Relaxed structures: Ti2TaVGe2Si6

A uniaxial stress strained Ti2TaVGe2Si6 along [010]. Positive strain is tensile. Indices refer to the conventional cell of the ordered crystal (C2). The atoms and the rest of the lattice relaxed, so that the only stress is the imposed one.

Ti2TaVGe2Si6 (C2), -1% uniaxial strain along [010], relaxed in PBEsol (VASP):
{"group": "C2", "cell": {"a": 8.564, "b": 8.15, "c": 4.77, "beta": 90.07}, "sites": [["Ge", "4c", 0.2452, 0.4113, 0.7574], ["Si", "2a", 0, 0.1645, 0], ["Si", "2a", 0, 0.8307, 0], ["Si", "2b", 0, 0.3387, 0.5], ["Si", "2b", 0, 0.6589, 0.5], ["Si", "4c", 0.2452, 0.5911, 0.2444], ["Ta", "2b", 0, 0.0012, 0.5], ["Ti", "4c", 0.2499, 0.2497, 0.2541], ["V", "2a", 0, 0.5019, 0]]}

Ti2TaVGe2Si6 (C2), -2% uniaxial strain along [010], relaxed in PBEsol (VASP):
{"group": "C2", "cell": {"a": 8.576, "b": 8.068, "c": 4.773, "beta": 90.08}, "sites": [["Ge", "4c", 0.2452, 0.4116, 0.7574], ["Si", "2a", 0, 0.165, 0], ["Si", "2a", 0, 0.8303, 0], ["Si", "2b", 0, 0.3386, 0.5], ["Si", "2b", 0, 0.659, 0.5], ["Si", "4c", 0.2451, 0.5907, 0.2444], ["Ta", "2b", 0, 0.0011, 0.5], ["Ti", "4c", 0.2499, 0.2499, 0.254], ["V", "2a", 0, 0.5017, 0]]}

Ti2TaVGe2Si6 (C2), -3% uniaxial strain along [010], relaxed in PBEsol (VASP):
{"group": "C2", "cell": {"a": 8.588, "b": 7.985, "c": 4.777, "beta": 90.09}, "sites": [["Ge", "4c", 0.2452, 0.4118, 0.7573], ["Si", "2a", 0, 0.1654, 0], ["Si", "2a", 0, 0.83, 0], ["Si", "2b", 0, 0.3387, 0.5], ["Si", "2b", 0, 0.659, 0.5], ["Si", "4c", 0.2451, 0.5903, 0.2444], ["Ta", "2b", 0, 0.0009, 0.5], ["Ti", "4c", 0.2499, 0.2501, 0.254], ["V", "2a", 0, 0.5014, 0]]}

Ti2TaVGe2Si6 (C2), -3% uniaxial strain along [010], other dimensions held, relaxed in PBEsol (VASP):
{"group": "C2", "cell": {"a": 8.554, "b": 7.985, "c": 4.766, "beta": 90.06}, "sites": [["Ge", "4c", 0.2452, 0.4118, 0.7574], ["Si", "2a", 0, 0.1655, 0], ["Si", "2a", 0, 0.83, 0], ["Si", "2b", 0, 0.3387, 0.5], ["Si", "2b", 0, 0.6591, 0.5], ["Si", "4c", 0.2451, 0.5903, 0.2443], ["Ta", "2b", 0, 0.001, 0.5], ["Ti", "4c", 0.2499, 0.25, 0.254], ["V", "2a", 0, 0.5015, 0]]}
